Relaxed structures: YAlO3

In YAlO3, one Al atom in 8 was replaced by Cr or Ir. All runs used one cell of 40 atoms, in which the atoms and the lattice relaxed.

Cr substituting for Al in YAlO3 (Pnma), 1 in 8, spin-polarized, relaxed in HSE06:
{"group": "P-1", "cell": {"a": 7.446, "b": 7.449, "c": 9.016, "alpha": 113.52, "beta": 113.52, "gamma": 91.94}, "sites": [["Al", "1c", 0, 0.5, 0], ["Al", "1d", 0.5, 0, 0], ["Al", "1e", 0.5, 0.5, 0], ["Al", "2i", 0.2497, 0.7506, 0.4998], ["Al", "2i", 0.2502, 0.2509, 0.5016], ["Cr", "1a", 0, 0, 0], ["O", "2i", 0.0234, 0.3188, 0.5476], ["O", "2i", 0.0685, 0.0956, 0.2564], ["O", "2i", 0.0725, 0.281, 0.0494], ["O", "2i", 0.1562, 0.6825, 0.2504], ["O", "2i", 0.2281, 0.5243, 0.955], ["O", "2i", 0.2291, 0.0234, 0.5473], ["O", "2i", 0.2729, 0.4779, 0.4553], ["O", "2i", 0.2788, 0.9768, 0.0482], ["O", "2i", 0.3423, 0.8195, 0.7495], ["O", "2i", 0.4295, 0.4063, 0.7502], ["O", "2i", 0.431, 0.2278, 0.9554], ["O", "2i", 0.4771, 0.1826, 0.4548], ["Y", "2i", 0.0902, 0.6457, 0.7494], ["Y", "2i", 0.1048, 0.1613, 0.7502], ["Y", "2i", 0.3992, 0.3412, 0.2517], ["Y", "2i", 0.4109, 0.8531, 0.2509]]}

Cr substituting for Al in YAlO3 (Pnma), 1 in 8, spin-polarized, relaxed in PBEsol:
{"group": "P-1", "cell": {"a": 7.44, "b": 7.444, "c": 9.009, "alpha": 113.46, "beta": 113.49, "gamma": 92.01}, "sites": [["Al", "1c", 0, 0.5, 0], ["Al", "1d", 0.5, 0, 0], ["Al", "1e", 0.5, 0.5, 0], ["Al", "2i", 0.2503, 0.7493, 0.4999], ["Al", "2i", 0.2514, 0.2507, 0.5022], ["Cr", "1a", 0, 0, 0], ["O", "2i", 0.0226, 0.7276, 0.5459], ["O", "2i", 0.0234, 0.2311, 0.9503], ["O", "2i", 0.0936, 0.5674, 0.2502], ["O", "2i", 0.1816, 0.9768, 0.4545], ["O", "2i", 0.1876, 0.1612, 0.2559], ["O", "2i", 0.2296, 0.9279, 0.9513], ["O", "2i", 0.2734, 0.57, 0.0456], ["O", "2i", 0.319, 0.5241, 0.5478], ["O", "2i", 0.3195, 0.3431, 0.7504], ["O", "2i", 0.4079, 0.9305, 0.7497], ["O", "2i", 0.4758, 0.2724, 0.0454], ["O", "2i", 0.4759, 0.7714, 0.4518], ["Y", "2i", 0.1471, 0.0881, 0.7487], ["Y", "2i", 0.1601, 0.6021, 0.7492], ["Y", "2i", 0.3393, 0.8967, 0.25], ["Y", "2i", 0.354, 0.4107, 0.2495]]}

Cr substituting for Al in YAlO3 (Pnma), 1 in 8, spin-polarized, relaxed in r2SCAN:
{"group": "P-1", "cell": {"a": 7.456, "b": 7.459, "c": 9.038, "alpha": 113.55, "beta": 113.56, "gamma": 91.79}, "sites": [["Al", "1c", 0, 0.5, 0], ["Al", "1d", 0.5, 0, 0], ["Al", "1e", 0.5, 0.5, 0], ["Al", "2i", 0.2502, 0.7492, 0.4998], ["Al", "2i", 0.2515, 0.2508, 0.502], ["Cr", "1a", 0, 0, 0], ["O", "2i", 0.0219, 0.7283, 0.5443], ["O", "2i", 0.0228, 0.2323, 0.9513], ["O", "2i", 0.0944, 0.5692, 0.2503], ["O", "2i", 0.1838, 0.9777, 0.4561], ["O", "2i", 0.1866, 0.161, 0.2568], ["O", "2i", 0.2312, 0.9295, 0.9524], ["O", "2i", 0.2727, 0.5683, 0.0442], ["O", "2i", 0.317, 0.5235, 0.5466], ["O", "2i", 0.322, 0.344, 0.7503], ["O", "2i", 0.4072, 0.9285, 0.7495], ["O", "2i", 0.4759, 0.2719, 0.0437], ["O", "2i", 0.4762, 0.7706, 0.453], ["Y", "2i", 0.1468, 0.0902, 0.7483], ["Y", "2i", 0.1585, 0.6026, 0.749], ["Y", "2i", 0.3417, 0.8959, 0.2504], ["Y", "2i", 0.355, 0.4096, 0.2496]]}

Ir substituting for Al in YAlO3 (Pnma), 1 in 8, relaxed in HSE06:
{"group": "P-1", "cell": {"a": 7.478, "b": 7.48, "c": 9.035, "alpha": 113.42, "beta": 113.46, "gamma": 92.19}, "sites": [["Al", "1c", 0, 0.5, 0], ["Al", "1d", 0.5, 0, 0], ["Al", "1e", 0.5, 0.5, 0], ["Al", "2i", 0.2509, 0.7482, 0.4997], ["Al", "2i", 0.2529, 0.2511, 0.5037], ["Ir", "1a", 0, 0, 0], ["O", "2i", 0.0219, 0.7274, 0.5452], ["O", "2i", 0.024, 0.2357, 0.9436], ["O", "2i", 0.095, 0.5641, 0.2504], ["O", "2i", 0.1818, 0.9776, 0.4559], ["O", "2i", 0.1998, 0.1665, 0.2637], ["O", "2i", 0.2339, 0.9216, 0.9473], ["O", "2i", 0.2735, 0.5715, 0.0444], ["O", "2i", 0.3193, 0.5249, 0.5496], ["O", "2i", 0.3209, 0.3439, 0.7506], ["O", "2i", 0.4082, 0.9303, 0.7489], ["O", "2i", 0.4726, 0.2717, 0.0437], ["O", "2i", 0.474, 0.7702, 0.4494], ["Y", "2i", 0.1489, 0.086, 0.7463], ["Y", "2i", 0.1605, 0.5988, 0.7475], ["Y", "2i", 0.3393, 0.8967, 0.2503], ["Y", "2i", 0.3558, 0.4133, 0.249]]}

Ir substituting for Al in YAlO3 (Pnma), 1 in 8, relaxed in PBEsol:
{"group": "P-1", "cell": {"a": 7.474, "b": 7.477, "c": 9.028, "alpha": 113.33, "beta": 113.44, "gamma": 92.29}, "sites": [["Al", "1c", 0, 0.5, 0], ["Al", "1d", 0.5, 0, 0], ["Al", "1e", 0.5, 0.5, 0], ["Al", "2i", 0.251, 0.7483, 0.4997], ["Al", "2i", 0.2528, 0.2509, 0.5041], ["Ir", "1a", 0, 0, 0], ["O", "2i", 0.0222, 0.7271, 0.5459], ["O", "2i", 0.0243, 0.2354, 0.9429], ["O", "2i", 0.0946, 0.5637, 0.2502], ["O", "2i", 0.1809, 0.977, 0.4553], ["O", "2i", 0.2007, 0.1672, 0.2636], ["O", "2i", 0.2329, 0.9201, 0.9464], ["O", "2i", 0.2738, 0.5721, 0.0448], ["O", "2i", 0.3199, 0.3431, 0.7508], ["O", "2i", 0.32, 0.525, 0.55], ["O", "2i", 0.409, 0.9308, 0.7491], ["O", "2i", 0.4728, 0.2716, 0.0444], ["O", "2i", 0.4742, 0.7705, 0.449], ["Y", "2i", 0.1487, 0.0845, 0.7466], ["Y", "2i", 0.1608, 0.5982, 0.7474], ["Y", "2i", 0.3381, 0.8969, 0.2499], ["Y", "2i", 0.3556, 0.4135, 0.2488]]}

Ir substituting for Al in YAlO3 (Pnma), 1 in 8, relaxed in r2SCAN:
{"group": "P-1", "cell": {"a": 7.49, "b": 7.492, "c": 9.06, "alpha": 113.43, "beta": 113.52, "gamma": 92.06}, "sites": [["Al", "1c", 0, 0.5, 0], ["Al", "1d", 0.5, 0, 0], ["Al", "1e", 0.5, 0.5, 0], ["Al", "2i", 0.251, 0.7481, 0.4996], ["Al", "2i", 0.2531, 0.2512, 0.5042], ["Ir", "1a", 0, 0, 0], ["O", "2i", 0.0216, 0.7278, 0.5443], ["O", "2i", 0.0242, 0.2365, 0.9439], ["O", "2i", 0.0954, 0.5651, 0.2503], ["O", "2i", 0.1831, 0.9778, 0.4567], ["O", "2i", 0.1991, 0.1669, 0.2646], ["O", "2i", 0.2346, 0.922, 0.9473], ["O", "2i", 0.273, 0.5707, 0.0435], ["O", "2i", 0.3182, 0.5246, 0.549], ["O", "2i", 0.3221, 0.3441, 0.7508], ["O", "2i", 0.4085, 0.9288, 0.7489], ["O", "2i", 0.4728, 0.2712, 0.0428], ["O", "2i", 0.4743, 0.7696, 0.4499], ["Y", "2i", 0.1485, 0.0865, 0.7461], ["Y", "2i", 0.1593, 0.599, 0.7474], ["Y", "2i", 0.3402, 0.8963, 0.2502], ["Y", "2i", 0.3562, 0.4118, 0.2488]]}
